Relaxed structures: CuNi

A uniaxial stress strained CuNi along [100]. Positive strain is tensile. Indices refer to the conventional cell of the ordered crystal (P4/mmm). On the cubic axes of the simpler crystal in which Cu and Ni aren't told apart, [100] is of the type <110>. The atoms and the rest of the lattice relaxed, so that the only stress is the imposed one.

CuNi (P4/mmm), +1% uniaxial strain along [100], relaxed in PBEsol (VASP):
{"group": "Pmmm", "cell": {"a": 2.468, "b": 2.491, "c": 3.524}, "sites": [["Cu", "1a", 0, 0, 0], ["Ni", "1h", 0.5, 0.5, 0.5]]}

CuNi (P4/mmm), +2% uniaxial strain along [100], relaxed in PBEsol (VASP):
{"group": "Pmmm", "cell": {"a": 2.47, "b": 2.515, "c": 3.496}, "sites": [["Cu", "1a", 0, 0, 0], ["Ni", "1h", 0.5, 0.5, 0.5]]}

CuNi (P4/mmm), +3% uniaxial strain along [100], relaxed in PBEsol (VASP):
{"group": "Pmmm", "cell": {"a": 2.472, "b": 2.54, "c": 3.467}, "sites": [["Cu", "1a", 0, 0, 0], ["Ni", "1h", 0.5, 0.5, 0.5]]}

CuNi (P4/mmm), +3% uniaxial strain along [100], other dimensions held, relaxed in PBEsol (VASP):
{"group": "Pmmm", "cell": {"a": 2.466, "b": 2.54, "c": 3.551}, "sites": [["Cu", "1a", 0, 0, 0], ["Ni", "1h", 0.5, 0.5, 0.5]]}
